Monoclinic Al8PNAs2Bi2Sb2 from first principles

This crystal was built from B4PAsSb2 (R3m; itself made from BAs by substitution) by replacing 50% of the Sb by Bi in an ordered pattern, then replacing B by Al, then replacing 50% of the P by N in an ordered pattern.

How was it computed?
VASP relaxed the cell in r2SCAN, with PBE PAW potentials (N, Al, P, As, Sb, Bi_d), a 520 eV cutoff, Gaussian smearing of 0.02 eV. That geometry also served for the hybrid HSE06 (VASP).

Computing times, on virtual CPUs of a shared Intel Xeon server
Method | k-points | One run
r2SCAN (VASP) | 6×4×2 | not given
r2SCAN (GPAW) | 6×4×2 | 6.2 min on 8 CPUs
PBEsol0 (VASP) | 3×2×1 | not given
HSE06 (VASP) | 3×2×1 | not given
One run is the wall time to compute the 16-atom cell from scratch, at fixed geometry with those k-points, plus any analysis of its bands, orbitals and charges, which differs between methods.

An atom moved by 1.6 Å as the cell relaxed, so its bonds may not be those that it was built with. A machine-learned potential finds that this structure, once disturbed, distorts and gains at least 25 meV per atom. Spin-orbit coupling is left out of the properties listed below, though the crystal holds Bi and Sb. The formation energy's elemental references include orthorhombic P.

Where are the atoms?
Monoclinic, Pm (No. 6), with a = 7.313 Å, b = 4.214 Å, c = 13.385 Å, β = 102.9°
Al 1a (0.058, 0, 0.1498), 1b (0.513, 1/2, 0.1664), 1a (0.794, 0, 0.4311), 1b (0.301, 1/2, 0.4549), 1b (0.041, 1/2, 0.6752), 1a (0.591, 0, 0.7019), 1a (0.263, 0, 0.9465), 1b (0.034, 1/2, 0.9756)
N 1a (0.053, 0, 0.0095)
P 1b (0.384, 1/2, 0.9902)
As 1b (0.974, 1/2, 0.4896), 1a (0.500, 0, 0.5075)
Bi 1a (0.735, 0, 0.2209), 1a (0.250, 0, 0.7438)
Sb 1b (0.225, 1/2, 0.2498), 1b (0.784, 1/2, 0.7874)

What does the calculation predict?
Method | Band gap (eV) | Formation energy (eV/atom) | Volume per atom (Å³)
r2SCAN | 0.14 | −0.259 | 25.13
HSE06 | 0.43 | n/a | n/a

The r2SCAN gap is so narrow that the bands may be crossed or inverted. The hybrid PBEsol0 in the program VASP disagrees on the band gap, giving 1.09 eV. PBEsol in the program VASP disagrees on the formation energy, giving −0.136 eV/atom. mBJ in the program VASP has no result, as it failed a test of convergence.

What is known of its stability?
At 0 K, the machine-learned potential PET-OMAD-S finds no imaginary vibration in a supercell of 32 atoms.